Relaxed structures: In4GaAl3N8

In In4GaAl3N8, every Al atom was replaced by B, Sc or As. Each began in the structure of In4GaAl3N8, and the atoms and the lattice relaxed within its symmetry.

In4GaB3N8 (P3m1), unstable to distortion according to a learned potential, relaxed in PBEsol (VASP):
{"group": "P3m1", "cell": {"a": 3.134, "c": 21.112}, "sites": [["B", "1b", "1/3", "2/3", 0.0012], ["B", "1b", "1/3", "2/3", 0.2436], ["B", "1c", "2/3", "1/3", 0.9039], ["Ga", "1b", "1/3", "2/3", 0.4945], ["In", "1b", "1/3", "2/3", 0.7781], ["In", "1c", "2/3", "1/3", 0.118], ["In", "1c", "2/3", "1/3", 0.3604], ["In", "1c", "2/3", "1/3", 0.6313], ["N", "1b", "1/3", "2/3", 0.0704], ["N", "1b", "1/3", "2/3", 0.3129], ["N", "1b", "1/3", "2/3", 0.583], ["N", "1b", "1/3", "2/3", 0.8792], ["N", "1c", "2/3", "1/3", 0.2188], ["N", "1c", "2/3", "1/3", 0.4603], ["N", "1c", "2/3", "1/3", 0.7295], ["N", "1c", "2/3", "1/3", 0.9749]]}

In4GaSc3N8 (P3m1), relaxed in PBEsol (VASP):
{"group": "P3m1", "cell": {"a": 3.488, "c": 21.978}, "sites": [["Ga", "1b", "1/3", "2/3", 0.5007], ["In", "1b", "1/3", "2/3", 0.752], ["In", "1c", "2/3", "1/3", 0.1243], ["In", "1c", "2/3", "1/3", 0.3772], ["In", "1c", "2/3", "1/3", 0.6206], ["N", "1b", "1/3", "2/3", 0.0913], ["N", "1b", "1/3", "2/3", 0.3442], ["N", "1b", "1/3", "2/3", 0.589], ["N", "1b", "1/3", "2/3", 0.851], ["N", "1c", "2/3", "1/3", 0.2232], ["N", "1c", "2/3", "1/3", 0.477], ["N", "1c", "2/3", "1/3", 0.7194], ["N", "1c", "2/3", "1/3", 0.9695], ["Sc", "1b", "1/3", "2/3", 0.249], ["Sc", "1b", "1/3", "2/3", 0.9962], ["Sc", "1c", "2/3", "1/3", 0.8753]]}

In4GaAs3N8 (P3m1), unstable to distortion according to a learned potential, relaxed in PBEsol (VASP):
{"group": "P3m1", "cell": {"a": 3.589, "c": 20.824}, "sites": [["As", "1b", "1/3", "2/3", 0.2426], ["As", "1b", "1/3", "2/3", 0.995], ["As", "1c", "2/3", "1/3", 0.8803], ["Ga", "1b", "1/3", "2/3", 0.4964], ["In", "1b", "1/3", "2/3", 0.7565], ["In", "1c", "2/3", "1/3", 0.1238], ["In", "1c", "2/3", "1/3", 0.3675], ["In", "1c", "2/3", "1/3", 0.6203], ["N", "1b", "1/3", "2/3", 0.088], ["N", "1b", "1/3", "2/3", 0.3342], ["N", "1b", "1/3", "2/3", 0.5891], ["N", "1b", "1/3", "2/3", 0.8648], ["N", "1c", "2/3", "1/3", 0.2305], ["N", "1c", "2/3", "1/3", 0.4713], ["N", "1c", "2/3", "1/3", 0.7249], ["N", "1c", "2/3", "1/3", 0.9749]]}

In4GaSc3N8 (P3m1), held on the lattice of In4GaAl3N8, relaxed in r2SCAN (VASP):
{"group": "P3m1", "cell": {"a": 3.326, "c": 21.841}, "sites": [["Ga", "1b", "1/3", "2/3", 0.5005], ["In", "1b", "1/3", "2/3", 0.7517], ["In", "1c", "2/3", "1/3", 0.1267], ["In", "1c", "2/3", "1/3", 0.3798], ["In", "1c", "2/3", "1/3", 0.6209], ["N", "1b", "1/3", "2/3", 0.0913], ["N", "1b", "1/3", "2/3", 0.3445], ["N", "1b", "1/3", "2/3", 0.5866], ["N", "1b", "1/3", "2/3", 0.8477], ["N", "1c", "2/3", "1/3", 0.2226], ["N", "1c", "2/3", "1/3", 0.4768], ["N", "1c", "2/3", "1/3", 0.7166], ["N", "1c", "2/3", "1/3", 0.9686], ["Sc", "1b", "1/3", "2/3", 0.2515], ["Sc", "1b", "1/3", "2/3", 0.9984], ["Sc", "1c", "2/3", "1/3", 0.8758]]}

In4GaSc3N8 (P3m1), held on the lattice of In4GaAl3N8, relaxed in PBEsol (VASP):
{"group": "P3m1", "cell": {"a": 3.323, "c": 21.804}, "sites": [["Ga", "1b", "1/3", "2/3", 0.5004], ["In", "1b", "1/3", "2/3", 0.7524], ["In", "1c", "2/3", "1/3", 0.1264], ["In", "1c", "2/3", "1/3", 0.3795], ["In", "1c", "2/3", "1/3", 0.6213], ["N", "1b", "1/3", "2/3", 0.0908], ["N", "1b", "1/3", "2/3", 0.3439], ["N", "1b", "1/3", "2/3", 0.5868], ["N", "1b", "1/3", "2/3", 0.8486], ["N", "1c", "2/3", "1/3", 0.2225], ["N", "1c", "2/3", "1/3", 0.4767], ["N", "1c", "2/3", "1/3", 0.7171], ["N", "1c", "2/3", "1/3", 0.9686], ["Sc", "1b", "1/3", "2/3", 0.251], ["Sc", "1b", "1/3", "2/3", 0.998], ["Sc", "1c", "2/3", "1/3", 0.8761]]}
